Relaxed structures: MgPt4Zn3

In MgPt4Zn3, every Mg atom was replaced by Ag or Cd. Each began in the structure of MgPt4Zn3, and the atoms and the lattice relaxed within its symmetry.

CdPt4Zn3 (I4/mmm), relaxed in PBEsol (VASP):
{"group": "I4/mmm", "cell": {"a": 4.051, "c": 14.331}, "sites": [["Cd", "2a", 0, 0, 0], ["Pt", "8g", 0, 0.5, 0.1324], ["Zn", "2b", 0, 0, 0.5], ["Zn", "4e", 0, 0, 0.25]]}

AgPt4Zn3 (I4/mmm), held on the lattice of MgPt4Zn3, relaxed in r2SCAN (VASP):
{"group": "I4/mmm", "cell": {"a": 4.066, "c": 14.0}, "sites": [["Ag", "2a", 0, 0, 0], ["Pt", "8g", 0, 0.5, 0.1322], ["Zn", "2b", 0, 0, 0.5], ["Zn", "4e", 0, 0, 0.2495]]}

AgPt4Zn3 (I4/mmm), held on the lattice of MgPt4Zn3, relaxed in PBEsol (VASP):
{"group": "I4/mmm", "cell": {"a": 4.037, "c": 14.014}, "sites": [["Ag", "2a", 0, 0, 0], ["Pt", "8g", 0, 0.5, 0.1317], ["Zn", "2b", 0, 0, 0.5], ["Zn", "4e", 0, 0, 0.2496]]}
